Relaxed structures: In2AuGaP4

Biaxial strain was applied to In2AuGaP4 in the (100) plane. Positive strain is tensile. Indices refer to the conventional cell of the ordered crystal (Pmm2). On the tetragonal axes of the simpler crystal in which Ga and Au aren't told apart, (100) is of the type {100}. The atoms and the rest of the lattice relaxed, so that the only stress is the imposed one.

In2AuGaP4 (Pmm2), -2.4% biaxial strain in the (100) plane, relaxed in PBEsol (VASP):
{"group": "Pmm2", "cell": {"a": 4.13, "b": 8.006, "c": 5.379}, "sites": [["Au", "1b", 0, 0.5, 0.9888], ["Ga", "1a", 0, 0, 0.0042], ["In", "2h", 0.5, 0.2498, 0.4969], ["P", "1c", 0.5, 0, 0.7787], ["P", "1d", 0.5, 0.5, 0.7805], ["P", "2g", 0, 0.2482, 0.227]]}

In2AuGaP4 (Pmm2), -1.2% biaxial strain in the (100) plane, relaxed in PBEsol (VASP):
{"group": "Pmm2", "cell": {"a": 4.074, "b": 8.104, "c": 5.445}, "sites": [["Au", "1b", 0, 0.5, 0.9944], ["Ga", "1a", 0, 0, 0.0062], ["In", "2h", 0.5, 0.249, 0.4987], ["P", "1c", 0.5, 0, 0.7764], ["P", "1d", 0.5, 0.5, 0.7761], ["P", "2g", 0, 0.2478, 0.2247]]}

In2AuGaP4 (Pmm2), +1.2% biaxial strain in the (100) plane, relaxed in PBEsol (VASP):
{"group": "Pmm2", "cell": {"a": 3.992, "b": 8.301, "c": 5.577}, "sites": [["Au", "1b", 0, 0.5, 0.0001], ["Ga", "1a", 0, 0, 0.0101], ["In", "2h", 0.5, 0.2482, 0.502], ["P", "1c", 0.5, 0, 0.7731], ["P", "1d", 0.5, 0.5, 0.7703], ["P", "2g", 0, 0.248, 0.2212]]}

In2AuGaP4 (Pmm2), +2.4% biaxial strain in the (100) plane, relaxed in PBEsol (VASP):
{"group": "Pmm2", "cell": {"a": 3.952, "b": 8.399, "c": 5.643}, "sites": [["Au", "1b", 0, 0.5, 0.002], ["Ga", "1a", 0, 0, 0.0121], ["In", "2h", 0.5, 0.2478, 0.5036], ["P", "1c", 0.5, 0, 0.772], ["P", "1d", 0.5, 0.5, 0.7672], ["P", "2g", 0, 0.2483, 0.2197]]}

In2AuGaP4 (Pmm2), +2.4% biaxial strain in the (100) plane, other dimensions held, relaxed in PBEsol (VASP):
{"group": "Pmm2", "cell": {"a": 4.03, "b": 8.399, "c": 5.643}, "sites": [["Au", "1b", 0, 0.5, 0.9996], ["Ga", "1a", 0, 0, 0.01], ["In", "2h", 0.5, 0.2485, 0.5019], ["P", "1c", 0.5, 0, 0.7725], ["P", "1d", 0.5, 0.5, 0.7718], ["P", "2g", 0, 0.2484, 0.2211]]}
